Relaxed structures: HfW2TiO8

Films of HfW2TiO8 with (010) faces were cut to different thicknesses. Each has the bulk's composition, and bare surfaces. Indices refer to the conventional cell of the ordered crystal (Cmmm). The in-plane lattice was held at the bulk's, and all atoms relaxed.

The (010) surface of HfW2TiO8 (Cmmm), 3.4 Å film, relaxed in PBEsol (Quantum ESPRESSO):
12
Lattice="5.8814 0 0 0 6.6831 0 0 0 16.0132" pbc="T T F"
O 0 3.342 6.759
O 2.941 3.342 6.754
Hf 0 0 8.007
Ti 2.941 0 8.007
O 1.525 1.326 8.007
O 4.357 1.326 8.007
W 1.48 3.342 8.007
W 4.402 3.342 8.007
O 1.525 5.357 8.007
O 4.357 5.357 8.007
O 0 3.342 9.254
O 2.941 3.342 9.259

The (010) surface of HfW2TiO8 (Cmmm), 6.9 Å film, relaxed in PBEsol (Quantum ESPRESSO):
24
Lattice="5.8814 0 0 0 6.6831 0 0 0 19.4529" pbc="T T F"
O 2.941 3.342 6.29
O 0 3.342 6.665
W 1.638 3.342 7.737
W 4.243 3.342 7.737
O 1.523 1.327 7.929
O 4.359 1.327 7.929
O 1.523 5.356 7.929
O 4.359 5.356 7.929
Ti 2.941 0 8.296
Hf 0 0 8.36
O 0 3.342 9.158
O 2.941 3.342 9.323
O 2.941 0 10.13
O 0 0 10.295
Hf 0 3.342 11.093
Ti 2.941 3.342 11.157
O 1.523 2.015 11.524
O 4.359 2.015 11.524
O 1.523 4.668 11.524
O 4.359 4.668 11.524
W 1.638 0 11.716
W 4.243 0 11.716
O 0 0 12.788
O 2.941 0 13.163

The (010) surface of HfW2TiO8 (Cmmm), 10.3 Å film, relaxed in PBEsol (Quantum ESPRESSO):
36
Lattice="5.8814 0 0 0 6.6831 0 0 0 22.8927" pbc="T T F"
O 2.941 3.342 6.472
O 0 3.342 6.816
O 1.515 1.33 7.88
O 4.366 1.33 7.88
W 1.608 3.342 7.904
W 4.274 3.342 7.904
O 1.515 5.353 7.88
O 4.366 5.353 7.88
Ti 2.941 0 8.04
Hf 0 0 8.258
O 0 3.342 9.291
O 2.941 3.342 9.424
O 2.941 0 9.892
O 0 0 10.185
W 1.689 0 11.446
W 4.193 0 11.446
O 1.529 1.98 11.446
O 4.352 1.98 11.446
Hf 0 3.342 11.446
Ti 2.941 3.342 11.446
O 1.529 4.703 11.446
O 4.352 4.703 11.446
O 0 0 12.708
O 2.941 0 13.001
O 2.941 3.342 13.469
O 0 3.342 13.602
Hf 0 0 14.634
Ti 2.941 0 14.853
O 1.515 1.33 15.013
O 4.366 1.33 15.013
W 1.608 3.342 14.989
W 4.274 3.342 14.989
O 1.515 5.353 15.013
O 4.366 5.353 15.013
O 0 3.342 16.077
O 2.941 3.342 16.421
